Computed properties of ErCuGe (P63/mmc)

This crystal was built from YbCuGe (P63mc) by replacing Yb by Er.

How was it computed?
VASP relaxed the cell in PBEsol, with PBE PAW potentials (Cu, Ge_d, Er), a 500 eV cutoff, Gaussian smearing of 0.1 eV. A copy was also relaxed with the machine-learned potential PET-OMat-S.

Computing times, on virtual CPUs of a shared Intel Xeon server
Method | k-points | One run
PBEsol (VASP) | 11×11×6 | 9.1 min on 8 CPUs
r2SCAN-L (VASP) | 11×11×6 | 19 min on 8 CPUs
r2SCAN (VASP) | 11×11×6 | 21 min on 16 CPUs
PET-OMat-S | n/a | under 1 s on 1 CPU
One run is the wall time to compute the 6-atom cell from scratch, at fixed geometry with those k-points, plus any analysis of its bands, orbitals and charges, which differs between methods.

A machine-learned potential finds that this structure, once disturbed, distorts and gains at least 11 meV per atom. PBEsol: The 4f electrons are frozen in the core as in Yb2+, so there are no 4f levels or moments; without U the 4f levels lie too near the Fermi level. The spins were started parallel, and another order may lie lower.

What does the calculation predict?
Property | PBEsol | PET-OMat-S
Formation energy (eV/atom) | −0.668 | −0.677
Spin moment per atom (μB) | 0.89 | n/a
Volume per atom (Å³) | 18.44 | 18.72
Bulk modulus (GPa) | n/a | 92

It has no band gap in PBEsol, and the states at the Fermi level are mainly Er f. r2SCAN in the program VASP disagrees on the formation energy, giving −0.850 eV/atom. All-electron LDA (VWN) in the program FLEUR has no result, as it didn't converge within the allowed steps.

What is known of its stability?
At 0 K, PET-OMat-S finds it unstable, with imaginary vibration at the zone centre (down to 73i cm⁻¹).

Where are the atoms?
The crystal is hexagonal (P63/mmc). Its primitive cell in POSCAR format:
ErCuGe
1.0
4.1812 0 0
-2.0906 3.621 0
0 0 7.3062
Cu Ge Er
2 2 2
Direct
0.3333 0.6667 0.2457
0.6667 0.3333 0.7457
0.3333 0.6667 0.7457
0.6667 0.3333 0.2457
0 0 0.9957
0 0 0.4957